Relaxed structures from a DFT study of Zn on Hf's site in HfSiO4 (I41/amd)

They can include metastable forms and reference structures, such as a clean host or a free molecule. Learned potentials proposed many of the starting structures, and made any amorphous part.

A periodic cell (Hf41O168Si42Zn), relaxed in r2SCAN:
252
Lattice="-13.1625 0 5.9708 -6.5812 -13.1625 0 3.2906 3.2906 14.927" pbc="T T T"
Si -3.287 -4.945 0.754
O -6.578 -10.332 1.12
O -6.588 -12.758 1.184
O -9.883 -12.731 1.829
O -3.286 -3.72 1.826
O -3.333 -6.153 1.853
Si -6.587 -11.504 2.229
Si -6.593 -4.97 2.211
Hf -3.291 -1.639 2.236
O -1.22 -1.651 2.649
O -5.303 -8.222 2.696
O -5.366 -1.637 2.655
O -7.864 -8.226 2.804
O -11.962 -11.503 3.33
O -7.8 -11.501 3.323
O -7.8 -4.952 3.313
O -5.378 -4.952 3.307
Hf -9.876 -11.507 3.732
Si -6.555 -8.223 3.739
Hf -9.872 -4.94 3.73
Hf -3.306 -4.918 3.731
Si -6.584 -1.647 3.733
O -9.873 -2.862 4.145
O -3.299 -2.855 4.141
O -3.296 -0.422 4.142
O -9.919 -9.45 4.164
O -9.916 -6.998 4.163
O -3.244 -7.004 4.196
O -13.23 -9.427 4.837
O -6.54 -9.437 4.834
O -13.236 -7.026 4.828
O -6.542 -7.009 4.835
O -6.581 -2.863 4.812
O -6.591 -0.429 4.813
O -0.002 -0.427 4.804
Hf -13.178 -11.524 5.227
Hf -6.587 -11.504 5.219
Si -9.89 -8.224 5.224
Hf -13.167 -4.93 5.22
Hf -6.584 -4.942 5.217
Si -9.872 -1.644 5.224
Si -3.295 -1.638 5.22
O -17.67 -11.508 5.629
O -15.248 -11.482 5.646
O -11.105 -11.516 5.648
O -8.665 -11.515 5.638
O -11.097 -4.936 5.644
O -8.657 -4.935 5.635
O -4.505 -4.93 5.629
O -2.068 -4.923 5.635
O -11.116 -8.224 6.308
O -8.673 -8.224 6.304
O -4.495 -8.224 6.331
O -11.086 -1.648 6.305
O -8.655 -1.643 6.306
O -4.51 -1.638 6.302
O -2.077 -1.642 6.295
O -15.683 -8.21 6.362
Si -16.469 -11.488 6.725
Si -9.881 -11.514 6.718
Hf -13.146 -8.227 6.707
Hf -6.581 -8.222 6.716
Si -9.873 -4.935 6.715
Si -3.288 -4.933 6.708
Hf -13.164 -1.644 6.714
Hf -6.582 -1.648 6.72
O -13.189 -10.289 7.136
O -6.591 -10.293 7.134
O -13.181 -6.167 7.128
O -6.575 -6.147 7.139
O -13.167 -3.729 7.123
O -6.573 -3.717 7.136
O -6.589 0.434 7.129
O -0.001 0.44 7.119
O -16.509 -10.279 7.823
O -9.879 -10.297 7.797
O -9.873 -6.153 7.794
O -3.29 -6.149 7.793
O -9.867 -3.718 7.795
O -3.295 -3.715 7.786
O -9.875 0.445 7.795
O -3.296 0.433 7.802
Si -13.174 -11.514 8.211
Si -6.586 -11.512 8.206
Hf -9.861 -8.226 8.214
Hf -3.291 -8.233 8.228
Si -13.17 -4.942 8.204
Si -6.573 -4.932 8.218
Hf -9.872 -1.64 8.203
Hf -3.288 -1.64 8.205
Hf -16.448 -8.216 8.355
O -14.364 -8.228 8.591
O -11.943 -8.231 8.61
O -7.799 -8.213 8.623
O -5.368 -8.226 8.624
O -5.361 -1.65 8.622
O -11.942 -1.65 8.619
O -7.794 -1.638 8.627
O -1.216 -1.613 8.598
O -18.538 -11.518 9.298
O -14.389 -11.519 9.29
O -11.953 -11.511 9.287
O -14.387 -4.941 9.281
O -11.948 -4.942 9.278
O -7.791 -4.931 9.295
O -5.358 -4.933 9.306
O -1.222 1.643 9.287
O 1.213 1.651 9.284
Hf -16.471 -11.526 9.707
Si -13.154 -8.23 9.693
Si -6.582 -8.217 9.703
Hf -9.865 -4.934 9.695
Hf -3.279 -4.935 9.666
Si -13.162 -1.642 9.693
Si -6.574 -1.647 9.704
Si 0.003 -1.62 9.672
Hf -3.294 1.642 9.704
O -9.871 -9.445 10.114
O -9.87 -7.012 10.111
O -3.325 -7.019 10.127
O -9.865 -2.862 10.109
O -3.248 -2.864 10.1
O -9.868 -0.43 10.107
O -3.32 -0.435 10.132
O -16.405 -9.444 10.168
O -13.17 -9.445 10.773
O -6.604 -9.439 10.773
O -13.167 -7.013 10.766
O -6.568 -7.001 10.784
O -13.162 -2.86 10.768
O -6.576 -2.861 10.786
O -6.551 -0.435 10.791
O 0.009 -0.413 10.766
Si -3.302 -8.256 11.196
Si -16.433 -8.224 11.245
Si -9.866 -8.227 11.193
Hf -13.159 -4.932 11.174
Hf -6.576 -4.929 11.214
Si -3.275 -1.664 11.2
Si -9.864 -1.647 11.188
Hf -6.585 1.642 11.195
Hf 0.001 1.664 11.189
O -2.044 -5.043 11.494
O -17.668 -11.522 11.605
O -15.233 -11.535 11.611
O -11.081 -4.935 11.592
O -8.65 -4.936 11.603
O -4.508 1.644 11.612
O -2.076 1.641 11.609
O 2.074 1.646 11.602
O -4.472 -4.811 11.651
O -4.532 -8.316 12.248
O -15.218 -8.223 12.31
O -11.086 -8.23 12.267
O -8.653 -8.223 12.274
O -4.463 -1.756 12.321
O -11.082 -1.642 12.262
O -8.648 -1.644 12.269
O -2.053 -1.615 12.266
Si -3.21 -5.109 12.611
Hf -13.151 -8.23 12.689
Hf -6.574 -8.224 12.691
Si -9.87 -4.935 12.679
Hf -6.576 -1.656 12.695
Hf -13.16 -1.631 12.667
Hf 0.012 -1.604 12.655
Si -9.871 1.64 12.686
Si -3.29 1.649 12.689
O -13.161 -10.306 13.097
O -6.596 -10.296 13.097
O -13.144 -6.152 13.071
O -6.569 -6.145 13.098
O -13.144 -3.708 13.072
O -6.598 -3.722 13.106
O -6.569 0.424 13.101
O 0.007 0.443 13.096
O -3.363 -6.316 13.593
O -2.708 -3.845 13.69
O -16.45 -10.304 13.761
O -9.872 -10.299 13.769
O -9.877 -6.153 13.757
O -9.873 -3.718 13.756
O -9.872 0.426 13.767
O -3.292 0.432 13.775
Si -13.146 -4.929 14.137
Hf -9.868 -8.223 14.177
Hf -3.306 -8.238 14.203
Si -6.58 -4.938 14.196
Hf -9.868 -1.647 14.172
Hf -3.267 -1.6 14.229
Si -6.578 1.642 14.18
Si -0.004 1.656 14.18
O -14.373 -8.223 14.601
O -11.943 -8.234 14.582
O -7.809 -8.218 14.598
O -5.385 -8.246 14.589
O -11.941 -1.622 14.569
O -7.795 -1.647 14.59
O -5.366 -1.642 14.586
O -1.197 -1.628 14.583
O -1.774 -4.519 14.654
O -14.368 -4.93 15.201
O -11.936 -4.935 15.225
O -7.822 -4.946 15.253
O -5.404 -4.907 15.292
O -7.796 1.642 15.257
O -5.362 1.646 15.259
O -1.22 1.649 15.259
O 1.211 1.648 15.26
Si -13.152 -8.235 15.671
Si -6.591 -8.222 15.676
Hf -9.857 -4.939 15.667
Si -6.579 -1.647 15.674
Hf -9.873 1.641 15.666
Hf -3.292 1.661 15.684
Zn -3.517 -5.027 15.908
O -3.33 -2.831 16
O -16.448 -9.453 16.063
O -9.878 -9.437 16.094
O -9.881 -7.009 16.083
O -9.878 -2.865 16.08
O -9.864 -0.432 16.08
O -3.282 -0.411 16.094
O -13.148 -9.45 16.75
O -13.136 -7.013 16.738
O -13.164 -2.849 16.693
O -6.579 -0.426 16.749
O -6.594 -7.011 16.762
O -6.602 -2.853 16.764
Hf -13.142 -4.929 17.076
Si -9.883 -8.218 17.171
Hf -6.568 -4.93 17.17
Si -9.867 -1.648 17.159
Hf -6.583 1.644 17.166
O -11.097 -4.958 17.556
O -8.667 -4.934 17.596
O -8.657 1.641 17.576
O -4.509 1.646 17.58
O -15.23 -8.284 18.218
O -8.661 -1.657 18.25
O -11.086 -1.636 18.234
O -11.1 -8.217 18.253
Hf -13.184 -8.227 18.657
Si -9.899 -4.94 18.653
Si -9.874 1.642 18.656
O -13.116 -3.676 18.944
O -13.267 -6.128 19.036
O -6.578 2.864 19.073
O -9.878 0.419 19.73
O -9.871 2.843 19.75
Si -13.345 -4.847 20.007
O -11.943 -1.664 20.569

A periodic cell (Hf41O168Si42Zn, charge +1, atomic moments summing to 0.9 μB), relaxed in r2SCAN:
252
Lattice="-13.1625 0 5.9708 -6.5812 -13.1625 0 3.2906 3.2906 14.927" pbc="T T T"
O -4.479 -8.244 0.365
Si -3.321 -4.928 0.746
O -6.577 -10.48 1.135
O -6.576 -12.845 1.184
O -9.858 -12.732 1.813
O -3.261 -6.145 1.817
O -3.332 -3.708 1.821
Hf -3.268 -1.63 2.221
Si -6.579 -11.627 2.256
O -5.356 -1.472 2.571
O -5.326 -8.23 2.748
Si -6.581 -4.241 2.731
O -1.219 -1.68 2.656
O -7.847 -8.233 2.758
O -7.797 -11.575 3.333
O -11.959 -11.542 3.324
O -7.829 -5.086 3.278
O -5.335 -5.089 3.278
Si -6.577 -1.551 3.623
Hf -9.866 -11.513 3.727
Si -6.582 -8.255 3.746
Hf -9.886 -4.955 3.729
Hf -3.281 -4.955 3.725
O -6.58 -3.133 4.102
O -9.82 -2.862 4.127
O -3.344 -2.864 4.13
O -3.304 -0.433 4.146
O -9.9 -9.458 4.163
O -9.897 -7.003 4.164
O -3.271 -7.001 4.16
O -6.581 -9.475 4.836
O -13.15 -9.447 4.796
O -13.151 -7.003 4.813
O -0.005 -0.452 4.813
O -6.584 -7.067 4.883
O -6.579 -0.57 4.885
Hf -13.163 -11.489 5.216
Hf -6.585 -11.533 5.226
Si -9.88 -8.232 5.226
Hf -13.17 -4.941 5.228
Si -9.837 -1.657 5.221
Si -3.322 -1.654 5.219
Hf -6.583 -5.105 5.297
O -17.653 -11.544 5.623
O -15.222 -11.521 5.642
O -11.105 -11.528 5.637
O -8.663 -11.516 5.638
O -11.088 -4.918 5.635
O -8.645 -4.934 5.645
O -4.524 -4.935 5.648
O -2.082 -4.917 5.637
O -15.206 -8.228 6.275
O -11.091 -8.224 6.315
O -8.661 -8.23 6.309
O -4.507 -8.224 6.311
O -11.055 -1.666 6.302
O -8.604 -1.69 6.292
O -4.553 -1.687 6.295
O -2.105 -1.652 6.304
Si -16.449 -11.526 6.716
Si -9.881 -11.514 6.708
Hf -6.585 -8.277 6.739
Hf -13.17 -8.212 6.723
Si -9.874 -4.926 6.715
Si -3.294 -4.924 6.715
Hf -13.151 -1.684 6.697
Hf -6.582 -1.559 6.845
O -6.58 -3.691 7.047
O -13.161 -10.286 7.116
O -6.583 -10.318 7.142
O -13.168 -6.147 7.128
O -13.168 -3.735 7.122
O -0.005 0.416 7.131
O -6.583 -6.14 7.165
O -6.585 0.463 7.151
O -16.455 -10.318 7.803
O -9.878 -10.3 7.795
O -9.87 -6.141 7.793
O -3.297 -6.133 7.803
O -9.869 -3.712 7.799
O -3.293 -3.708 7.801
O -9.854 0.41 7.786
O -3.309 0.427 7.78
Si -13.167 -11.471 8.222
Hf -16.495 -8.225 8.193
Hf -9.88 -8.213 8.201
Hf -3.291 -8.218 8.204
Si -13.165 -4.939 8.214
Si -6.581 -4.876 8.199
Hf -9.886 -1.645 8.219
Hf -3.275 -1.633 8.201
Si -0.002 1.628 8.214
O -14.386 -8.222 8.614
O -11.95 -8.211 8.631
O -7.8 -8.226 8.621
O -5.367 -8.225 8.624
O -11.94 -1.679 8.627
O -1.219 -1.641 8.62
O -7.79 -1.628 8.652
O -5.365 -1.619 8.652
O -18.527 -11.58 9.305
O -14.381 -11.497 9.296
O -11.949 -11.49 9.29
O -14.38 -4.924 9.29
O -11.946 -4.931 9.288
O -7.795 -4.868 9.278
O -5.366 -4.866 9.277
O -1.22 1.64 9.287
O 1.214 1.645 9.291
Hf -16.46 -11.505 9.705
Hf -9.875 -11.485 9.68
Si -13.179 -8.21 9.698
Si -6.584 -8.211 9.702
Hf -9.878 -4.919 9.695
Hf -3.288 -4.919 9.683
Si -13.163 -1.665 9.701
Si -6.579 -1.624 9.743
Si 0.002 -1.637 9.699
O -16.44 -9.452 10.132
O -9.873 -9.417 10.112
O -9.864 -6.982 10.105
O -3.298 -6.988 10.127
O -9.869 -2.848 10.12
O -3.288 -2.838 10.128
O -9.87 -0.422 10.115
O -3.287 -0.397 10.089
O -13.17 -9.423 10.784
O -6.587 -9.426 10.781
O -13.177 -6.995 10.782
O -6.579 -6.981 10.764
O -13.165 -2.871 10.79
O -6.569 -2.838 10.815
O -6.588 -0.402 10.799
O 0.005 -0.419 10.776
Hf -13.175 -11.486 11.198
Si -16.454 -8.226 11.196
Si -9.872 -8.194 11.187
Si -3.293 -8.223 11.193
Hf -13.166 -4.932 11.202
Hf -6.598 -4.921 11.205
Si -9.874 -1.63 11.2
Si -3.29 -1.597 11.172
Hf 0.006 1.661 11.189
O -17.674 -11.519 11.616
O -15.237 -11.514 11.614
O -11.091 -4.911 11.603
O -8.656 -4.905 11.606
O -4.511 -4.92 11.609
O -2.071 -4.924 11.618
O -4.512 1.691 11.598
O -2.073 1.69 11.595
O 2.077 1.65 11.601
O -15.241 -8.216 12.284
O -11.091 -8.185 12.263
O -8.655 -8.185 12.266
O -4.514 -8.233 12.263
O -11.088 -1.632 12.28
O -8.653 -1.628 12.279
O -2.084 -1.55 12.269
O -4.499 -1.544 12.268
Si -3.294 -5.088 12.647
Si -16.456 -11.508 12.688
Hf -13.168 -8.205 12.685
Hf -6.576 -8.211 12.689
Si -9.877 -4.893 12.682
Hf -13.164 -1.648 12.678
Hf -6.595 -1.626 12.701
Hf 0.014 -1.635 12.677
Si -3.291 1.756 12.65
O -13.173 -10.281 13.094
O -6.574 -10.293 13.088
O -13.166 -6.135 13.105
O -6.582 -6.13 13.088
O -13.168 -3.709 13.107
O -6.55 -3.7 13.113
O -6.572 0.445 13.106
O -0.005 0.436 13.087
O -3.311 -3.571 13.58
O -9.872 -10.214 13.744
O -3.297 -6.202 13.745
O -16.454 -10.293 13.768
O -9.885 -6.106 13.762
O -9.874 -3.68 13.76
O -9.868 0.442 13.772
O -3.291 0.556 13.767
Hf -3.287 -1.402 14.101
Hf -3.29 -8.256 14.196
Hf -9.873 -8.143 14.167
Si -13.163 -4.922 14.189
Si -6.574 -4.928 14.196
Hf -9.868 -1.622 14.189
Si -6.584 1.667 14.174
Si 0.008 1.653 14.166
O -14.382 -8.205 14.595
O -11.949 -8.2 14.588
O -7.801 -8.196 14.59
O -5.373 -8.241 14.579
O -11.944 -1.64 14.594
O -7.756 -1.618 14.586
O -5.298 -1.633 14.623
O -1.274 -1.623 14.611
O -3.241 -3.512 14.953
O -7.829 -4.923 15.232
O -5.355 1.677 15.233
O -1.222 1.665 15.225
O -14.382 -4.921 15.268
O -11.948 -4.914 15.269
O -5.398 -4.947 15.301
O 1.218 1.632 15.252
O -7.793 1.662 15.261
Hf -3.286 1.794 15.63
Si -13.164 -8.206 15.67
Si -6.58 -8.217 15.668
Hf -9.861 -4.895 15.68
Si -6.547 -1.633 15.681
Hf -9.873 1.66 15.667
Zn -3.338 -5.31 15.897
O -9.873 -9.36 16.044
O -16.452 -9.431 16.076
O -9.882 -6.956 16.1
O -9.866 -2.833 16.082
O -9.864 -0.411 16.088
O -3.29 -0.385 16.155
O -13.172 -9.425 16.748
O -6.538 -0.407 16.748
O -13.157 -6.993 16.754
O -6.591 -7.017 16.765
O -13.176 -2.847 16.761
O -6.615 -2.847 16.753
Si -9.875 -8.179 17.164
Hf -13.141 -4.929 17.177
Hf -6.55 -4.93 17.153
Si -9.869 -1.625 17.167
Hf -6.594 1.67 17.154
O -4.509 1.823 17.5
O -11.088 -4.903 17.592
O -8.652 -4.918 17.57
O -8.652 1.649 17.575
O -15.234 -8.233 18.235
O -11.091 -1.641 18.242
O -8.659 -1.626 18.249
O -11.083 -8.239 18.252
Hf -13.174 -8.223 18.661
Si -9.856 -4.924 18.656
Si -9.87 1.639 18.651
O -13.154 -6.145 19.066
O -13.197 -3.707 19.081
O -6.563 2.857 19.074
O -9.87 0.416 19.724
O -9.865 2.843 19.736
Si -13.165 -4.935 20.163
O -11.983 -1.63 20.549

A periodic cell (Hf15O64Si16Zn, charge +1, net moment 1 μB), relaxed in HSE06:
96
Lattice="6.5812 -6.5812 5.9708 6.5812 6.5812 5.9708 -6.5812 -6.5812 5.9708" pbc="T T T"
O -1.22 -1.501 2.601
O 1.221 -1.501 2.602
Si 0 -1.573 3.643
Hf 3.279 1.642 3.739
O 0 -3.151 4.111
O 3.246 -2.858 4.136
O 3.314 -0.44 4.168
O 0.001 -0.579 4.886
Si 3.265 -1.665 5.249
Hf 0.001 -5.091 5.299
O -4.487 -4.942 5.649
O -2.059 -4.937 5.664
O 2.061 -4.938 5.665
O 4.489 -4.941 5.65
O 2.109 1.646 5.651
O 4.572 1.628 5.675
O 1.997 -1.71 6.271
O 4.439 -1.655 6.345
Si -3.285 -4.934 6.731
Si 3.287 -4.934 6.732
Si 3.324 1.638 6.73
Hf 6.581 5.038 6.695
Hf -0.001 -1.56 6.839
O 0.002 -3.691 7.034
Zn 6.538 -1.966 6.974
O 6.583 -6.157 7.138
O 0 -6.135 7.196
O 6.587 -3.828 7.161
O 6.583 2.875 7.212
O -3.26 -6.147 7.81
O 3.262 -6.147 7.81
O -3.303 -3.738 7.822
O 3.303 -3.738 7.822
O 3.248 0.43 7.799
O 3.343 2.859 7.796
Hf -3.298 -8.226 8.214
Hf 3.297 -8.226 8.214
Si 0.001 -4.848 8.185
Hf 3.338 -1.647 8.201
Si 6.584 -4.987 8.252
O -1.216 -8.227 8.649
O -1.218 -1.591 8.648
O 1.215 -8.227 8.653
O 1.212 -1.592 8.65
O 5.329 -1.639 8.733
O 7.824 -1.637 8.725
Si 6.582 2.33 8.716
O 5.382 -5.008 9.337
O 7.783 -5.01 9.338
O -1.2 -4.804 9.276
O 1.201 -4.809 9.278
O 5.343 1.483 9.259
O 7.822 1.484 9.261
Si -0.002 -8.378 9.669
Hf 3.305 -4.939 9.71
Si 6.581 -1.666 9.727
Si -0.004 -1.527 9.703
Hf 3.279 1.627 9.713
Hf 9.886 1.626 9.713
O 3.338 -9.439 10.104
O 3.271 -7.021 10.138
O 3.276 -2.876 10.142
O 9.882 -2.877 10.143
O 3.285 -0.435 10.14
O 9.873 -0.435 10.139
O -0.016 -6.849 10.612
O -0.004 -9.431 10.81
O 6.582 -2.891 10.807
O -0.002 -2.729 10.8
O -0.002 -0.351 10.79
O 6.58 -0.49 10.865
Hf 0.001 -4.665 11.117
Hf 0.002 -11.463 11.245
Si 3.32 -8.246 11.218
Hf 6.583 -4.937 11.225
Si 3.295 -1.654 11.2
Si 9.865 -1.654 11.2
O 2.017 -4.946 11.64
O 4.477 -4.934 11.622
O 0.028 -6.796 11.916
O 4.589 -8.294 12.238
O 2.145 -8.238 12.31
O 4.502 -1.653 12.292
O 8.659 -1.651 12.294
O 2.075 -1.647 12.267
O 11.086 -1.646 12.266
Si 3.261 -4.941 12.7
Hf 6.581 -1.671 12.694
O 6.583 -6.102 13.125
O 6.583 -3.706 13.122
O 3.332 -6.151 13.768
O 3.241 -3.722 13.767
Hf 3.231 -8.229 14.165
Si 6.582 -4.899 14.213
O 5.367 -4.892 15.271
O 7.796 -4.891 15.272

A periodic cell (Hf15O64Si16Zn), relaxed in HSE06:
96
Lattice="6.5812 -6.5812 5.9708 6.5812 6.5812 5.9708 -6.5812 -6.5812 5.9708" pbc="T T T"
O -1.198 -1.681 2.653
O 1.226 -1.653 2.698
Si -0.011 -1.658 3.746
Hf 3.291 1.629 3.748
O 3.313 -2.844 4.145
O 3.279 -0.431 4.16
O -0.061 -2.853 4.847
O -0.068 -0.454 4.832
Hf -0.005 -4.951 5.219
Si 3.295 -1.644 5.243
O -4.495 -4.913 5.647
O 2.068 -4.879 5.633
O 4.492 -4.929 5.629
O 4.51 1.629 5.638
O -2.079 -4.909 5.652
O 2.084 1.641 5.652
O 2.04 -1.659 6.284
O 4.466 -1.611 6.336
Si -3.291 -4.909 6.731
Si 3.286 -4.907 6.704
Hf 0.03 -1.658 6.718
Si 3.304 1.636 6.723
Hf 6.619 4.942 6.74
Zn 6.357 -1.742 6.963
O 0.043 -6.149 7.125
O 6.601 -3.747 7.103
O 6.544 0.448 7.062
O 6.599 2.862 7.142
O 6.587 -6.17 7.168
O -0.052 -3.724 7.165
O -3.278 -6.132 7.803
O 3.285 -6.133 7.751
O -3.31 -3.709 7.831
O 3.294 -3.707 7.799
O 3.28 0.436 7.809
O 3.327 2.856 7.785
Hf -3.27 -8.211 8.238
Hf 3.331 -8.218 8.152
Si 0.013 -4.956 8.223
Si 6.595 -4.917 8.205
Hf 3.33 -1.627 8.224
Si 6.569 1.603 8.188
O 1.253 -8.344 8.529
O 1.229 -1.655 8.617
O -1.181 -1.645 8.612
O -1.169 -8.093 8.68
O 7.873 -1.661 8.666
O 5.328 -1.652 8.774
O -1.171 -5.05 9.339
O 1.232 -4.915 9.287
O 5.383 -4.907 9.293
O 7.797 -4.95 9.306
O 5.364 1.628 9.289
O 7.779 1.637 9.282
Si 0.087 -8.402 9.635
Hf 3.309 -4.885 9.681
Si 0.032 -1.652 9.706
Si 6.631 -1.653 9.707
Hf 3.277 1.646 9.705
Hf 9.87 1.665 9.704
O 3.348 -6.968 10.004
O 3.192 -9.41 10.094
O 3.281 -2.842 10.15
O 9.957 -2.865 10.159
O 3.278 -0.413 10.152
O 9.924 -0.424 10.155
O -0.081 -9.601 10.615
O 0.608 -7.159 10.725
O 0.017 -2.87 10.784
O 6.638 -2.86 10.806
O 0.027 -0.457 10.796
O 6.637 -0.439 10.794
Si 3.108 -8.134 11.062
Hf -0.007 -11.526 11.218
Hf 0.029 -4.9 11.248
Hf 6.581 -4.936 11.2
Si 3.31 -1.629 11.22
Si 9.924 -1.642 11.216
O 4.508 -4.954 11.622
O 2.1 -4.916 11.61
O 1.51 -7.813 11.651
O 4.061 -8.212 12.334
O 2.107 -1.64 12.31
O 4.528 -1.635 12.294
O 8.699 -1.645 12.254
O 11.129 -1.64 12.286
Si 3.299 -4.939 12.702
Hf 6.613 -1.649 12.664
O 6.577 -6.174 13.087
O 6.545 -3.74 13.123
O 3.23 -6.15 13.783
O 3.321 -3.716 13.774
Si 6.569 -4.974 14.184
Hf 3.316 -8.212 14.321
O 5.343 -5.039 15.231
O 7.797 -4.99 15.238

A periodic cell (Hf15O64Si16Zn, charge -2), relaxed in HSE06:
96
Lattice="6.5812 -6.5812 5.9708 6.5812 6.5812 5.9708 -6.5812 -6.5812 5.9708" pbc="T T T"
O -1.218 -1.647 2.663
O 1.219 -1.646 2.664
Si 0 -1.646 3.731
Hf 3.294 1.648 3.73
O 3.305 -2.857 4.146
O 3.305 -0.436 4.146
O 0 -2.865 4.799
O 0 -0.428 4.799
Hf 0 -4.945 5.218
Si 3.32 -1.646 5.242
O -4.494 -4.943 5.634
O -2.074 -4.933 5.645
O 2.075 -4.934 5.644
O 4.494 -4.943 5.634
O 2.075 1.641 5.644
O 4.494 1.65 5.634
O 2.064 -1.646 6.276
O 4.493 -1.646 6.337
Si -3.291 -4.936 6.717
Si 3.292 -4.936 6.716
Hf 0 -1.646 6.721
Zn 6.582 -1.644 6.716
Si 3.292 1.643 6.716
Hf 6.583 4.935 6.712
O 0.001 -6.142 7.14
O 0.001 -3.725 7.122
O 6.581 -3.734 7.096
O 6.581 0.442 7.096
O 6.581 -6.164 7.157
O 6.581 2.872 7.157
O -3.294 -6.153 7.788
O 3.294 -6.152 7.788
O -3.285 -3.733 7.799
O 3.285 -3.734 7.799
O 3.285 0.441 7.799
O 3.294 2.86 7.788
Hf -3.283 -8.228 8.213
Hf 3.283 -8.228 8.216
Si 0 -4.926 8.214
Si 6.582 -4.908 8.191
Hf 3.348 -1.646 8.191
Si 6.582 1.616 8.191
O -1.214 -8.227 8.59
O 1.214 -8.227 8.59
O -1.214 -1.646 8.62
O 1.215 -1.646 8.619
O 5.3 -1.646 8.764
O 7.863 -1.646 8.764
O -1.224 -4.906 9.269
O 1.225 -4.906 9.269
O 5.371 -4.923 9.286
O 7.792 -4.923 9.287
O 5.371 1.631 9.286
O 7.792 1.631 9.287
Si 0 -8.228 9.692
Hf 3.288 -4.933 9.703
Si 0 -1.646 9.702
Si 6.581 -1.646 9.712
Hf 3.287 1.641 9.703
Hf 9.876 1.641 9.7
O 3.277 -9.438 10.117
O 3.278 -7.016 10.117
O 3.259 -2.871 10.135
O 9.904 -2.871 10.135
O 3.259 -0.421 10.135
O 9.904 -0.422 10.135
O 0 -9.51 10.637
O 0 -6.947 10.641
O 0 -2.861 10.784
O 6.582 -2.86 10.814
O 0 -0.432 10.784
O 6.582 -0.432 10.813
Hf 0.001 -11.461 11.214
Si 3.262 -8.228 11.212
Hf 0.001 -4.995 11.214
Hf 6.581 -4.929 11.189
Si 3.281 -1.646 11.19
Si 9.883 -1.646 11.19
O 2.088 -4.931 11.605
O 4.507 -4.94 11.616
O 4.518 -8.227 12.246
O 2.089 -8.228 12.307
O 2.079 -1.646 12.281
O 4.496 -1.646 12.262
O 8.667 -1.646 12.263
O 11.084 -1.646 12.282
Si 3.29 -4.938 12.687
Hf 6.581 -1.646 12.687
O 6.582 -6.148 13.092
O 6.582 -3.731 13.112
O 3.296 -6.14 13.77
O 3.288 -3.721 13.759
Hf 3.233 -8.227 14.16
Si 6.581 -4.947 14.185
O 5.356 -4.969 15.24
O 7.807 -4.969 15.239

A periodic cell (Hf15O64Si16Zn, charge -1, net moment 1 μB), relaxed in HSE06:
96
Lattice="6.5812 -6.5812 5.9708 6.5812 6.5812 5.9708 -6.5812 -6.5812 5.9708" pbc="T T T"
O -1.213 -1.643 2.661
O 1.208 -1.644 2.661
Si -0.003 -1.65 3.739
Hf 3.281 1.648 3.736
O 3.303 -2.853 4.141
O 3.304 -0.435 4.143
O -0.003 -2.871 4.8
O -0.003 -0.436 4.81
Hf 0.003 -4.948 5.209
Si 3.317 -1.645 5.24
O -4.491 -4.935 5.641
O -2.068 -4.935 5.637
O 2.075 -4.929 5.637
O 4.498 -4.937 5.638
O 2.077 1.643 5.641
O 4.499 1.665 5.635
O 2.063 -1.65 6.278
O 4.497 -1.635 6.331
Si -3.281 -4.936 6.715
Si 3.29 -4.933 6.715
Hf -0.001 -1.647 6.728
Si 3.292 1.65 6.716
Hf 6.579 4.957 6.72
Zn 6.571 -1.706 6.871
O 6.587 0.441 7.038
O 0.013 -6.154 7.139
O -0.007 -3.73 7.139
O 6.584 -3.748 7.105
O 6.584 2.87 7.149
O 6.584 -6.161 7.154
O -3.286 -6.152 7.79
O 3.29 -6.15 7.787
O -3.263 -3.736 7.804
O 3.281 -3.732 7.8
O 3.277 0.447 7.797
O 3.298 2.865 7.789
Hf -3.31 -8.227 8.207
Hf 3.3 -8.225 8.207
Si 0.019 -4.942 8.21
Si 6.584 -4.918 8.203
Hf 3.339 -1.641 8.186
Si 6.584 1.594 8.175
O -1.224 -8.245 8.573
O 1.219 -8.242 8.579
O -1.217 -1.636 8.622
O 1.215 -1.636 8.622
O 5.312 -1.645 8.749
O 7.853 -1.649 8.751
O -1.194 -4.973 9.3
O 1.223 -4.917 9.291
O 5.374 -4.933 9.292
O 7.794 -4.934 9.291
O 5.375 1.611 9.267
O 7.793 1.612 9.268
Si -0.006 -8.304 9.62
Hf 3.298 -4.928 9.702
Si 6.582 -1.65 9.716
Si 0 -1.615 9.694
Hf 3.291 1.642 9.699
Hf 9.877 1.642 9.701
O 3.28 -9.434 10.114
O 3.269 -7.015 10.111
O 3.259 -2.866 10.13
O 9.912 -2.869 10.128
O 3.258 -0.42 10.128
O 9.906 -0.422 10.128
O -0.094 -6.918 10.53
O 0.008 -9.44 10.705
O 6.581 -2.866 10.807
O -0.005 -2.832 10.781
O 0.001 -0.411 10.784
O 6.583 -0.436 10.809
Hf 0.003 -11.475 11.229
Si 3.258 -8.224 11.209
Hf 0.008 -4.87 11.24
Hf 6.582 -4.936 11.198
Si 3.278 -1.642 11.186
Si 9.887 -1.645 11.186
O 2.086 -4.925 11.608
O 4.507 -4.938 11.613
O 2.072 -8.206 12.294
O 4.51 -8.229 12.251
O 2.071 -1.643 12.277
O 4.493 -1.642 12.259
O 8.671 -1.647 12.257
O 11.091 -1.643 12.277
Hf 6.585 -1.651 12.649
Si 3.294 -4.934 12.688
O 6.582 -6.146 13.104
O 6.583 -3.726 13.11
O 3.309 -6.135 13.77
O 3.285 -3.717 13.759
Hf 3.239 -8.221 14.157
Si 6.584 -4.939 14.187
O 5.369 -4.927 15.256
O 7.799 -4.931 15.256
